Crystal record: Ca3CdF4Cl4 (Pm)

This crystal was modelled from CdFCl (R-3m) by replacing 75% of the Cd by Ca in an ordered pattern.

How was it computed?
The geometry is from r2SCAN+D3(BJ) (500 eV cutoff) under symmetry constraints. Values from the hybrid HSE06+D3(BJ) and rVV10 follow a separate relaxation.

Computing times, on virtual CPUs of a shared Intel Xeon server
Method | k-points | One run
r2SCAN+D3(BJ) | 6×4×3 | 3.2 min on 1 CPU
rVV10 | 6×4×3 | 2.3 min on 1 CPU
LC-ωPBE | 3×2×2 | 3.9 min on 1 CPU
HSE06+D3(BJ) | 4×3×2 | 4.4 min on 1 CPU
One run is the wall time to compute the 12-atom cell from scratch, at fixed geometry with those k-points, plus any analysis of its bands, orbitals and charges, which differs between methods. Semilocal runs correct the energies, forces and stresses of HSE06+D3(BJ) for a coarse k-mesh, and a single run's time leaves them out.

HSE06+D3(BJ): In tests on layered crystals, this functional made a layer's own lattice about 1% too small, and put the layers about 3% too close. The HSE06+D3(BJ) k-mesh is coarse, which can put its gap about 0.05 eV off.

Where are the atoms?
The crystal is monoclinic (Pm). Its primitive cell in extended XYZ format, in Å:
12
Lattice="-1.9552 -3.3866 0 -5.9083 3.4111 -0.0003 1.969 -1.1368 -8.9534" pbc="T T T"
F -3.85 2.223 -3.714
F -2.032 -1.084 -3.739
F 0.027 -0.016 -5.159
F -3.94 0.017 -5.28
Cl -0.002 -2.257 -7.49
Cl -1.951 1.126 -7.496
Cl -5.973 1.191 -1.573
Cl -1.921 1.109 -1.459
Ca -3.936 2.272 -6.011
Ca -1.948 -1.133 -5.998
Ca -3.924 0.008 -2.977
Cd -0.05 0.029 -2.828

What does the calculation predict?
Method | Band gap (eV) | Formation energy (eV/atom) | Volume per atom (Å³) | Bulk modulus (GPa)
r2SCAN+D3(BJ) | 4.75 | −3.122 | 19.91 | n/a
HSE06+D3(BJ) | 5.70 | −3.006 | 19.59 | 28
rVV10 | 3.70 | −2.969 | 20.19 | 27

In r2SCAN+D3(BJ) the gap is direct in this ordered cell; the valence edge is mainly Cl p; the conduction edge is mainly Cd s and Ca s. LC-ωPBE typically makes a semiconductor's gap 4.5 eV too wide. The hybrid LC-ωPBE in a DFT program disagrees on the band gap, giving 11.25 eV.

What is known of its stability?
At 0 K, r2SCAN+D3(BJ) finds no imaginary vibration at the zone centre. Its r2SCAN+D3(BJ) energy of mixing from CdFCl and CaFCl in the R-3m structure is −3 meV/atom.